Relaxed structures: LaTaO4

In LaTaO4, every La atom was replaced by Al or Sc. Each began in the structure of LaTaO4, and the atoms and the lattice relaxed within its symmetry.

LaTaO4 (I41/a), relaxed in r2SCAN+D3(BJ)-ATM (our DFT code):
{"group": "I4_1/a", "origin": 2, "cell": {"a": 5.398, "c": 11.562}, "sites": [["La", "4b", 0, 0.25, 0.625], ["O", "16f", 0.1634, 0.0084, 0.212], ["Ta", "4a", 0, 0.25, 0.125]]}

AlTaO4 (I41/a), relaxed in r2SCAN (our DFT code):
{"group": "I4_1/a", "origin": 2, "cell": {"a": 4.763, "c": 10.13}, "sites": [["Al", "4b", 0, 0.25, 0.625], ["O", "16f", 0.1849, 0.4724, 0.2958], ["Ta", "4a", 0, 0.25, 0.125]]}

AlTaO4 (I41/a), relaxed in PBEsol (our DFT code):
{"group": "I4_1/a", "origin": 2, "cell": {"a": 4.768, "c": 10.076}, "sites": [["Al", "4b", 0, 0.25, 0.625], ["O", "16f", 0.1849, 0.4719, 0.2947], ["Ta", "4a", 0, 0.25, 0.125]]}

ScTaO4 (I41/a), unstable to distortion according to a learned potential, relaxed in r2SCAN (our DFT code):
{"group": "I4_1/a", "origin": 2, "cell": {"a": 4.993, "c": 10.471}, "sites": [["O", "16f", 0.2044, 0.497, 0.7824], ["Sc", "4b", 0, 0.25, 0.625], ["Ta", "4a", 0, 0.25, 0.125]]}

ScTaO4 (I41/a), unstable to distortion according to a learned potential, relaxed in LDA (Quantum ESPRESSO):
{"group": "I4_1/a", "origin": 2, "cell": {"a": 4.931, "c": 10.203}, "sites": [["O", "16f", 0.2144, 0.4999, 0.7783], ["Sc", "4b", 0, 0.25, 0.625], ["Ta", "4a", 0, 0.25, 0.125]]}

ScTaO4 (I41/a), unstable to distortion according to a learned potential, relaxed in r2SCAN+D3(BJ)-ATM (our DFT code):
{"group": "I4_1/a", "origin": 2, "cell": {"a": 4.984, "c": 10.431}, "sites": [["O", "16f", 0.2052, 0.4973, 0.7818], ["Sc", "4b", 0, 0.25, 0.625], ["Ta", "4a", 0, 0.25, 0.125]]}
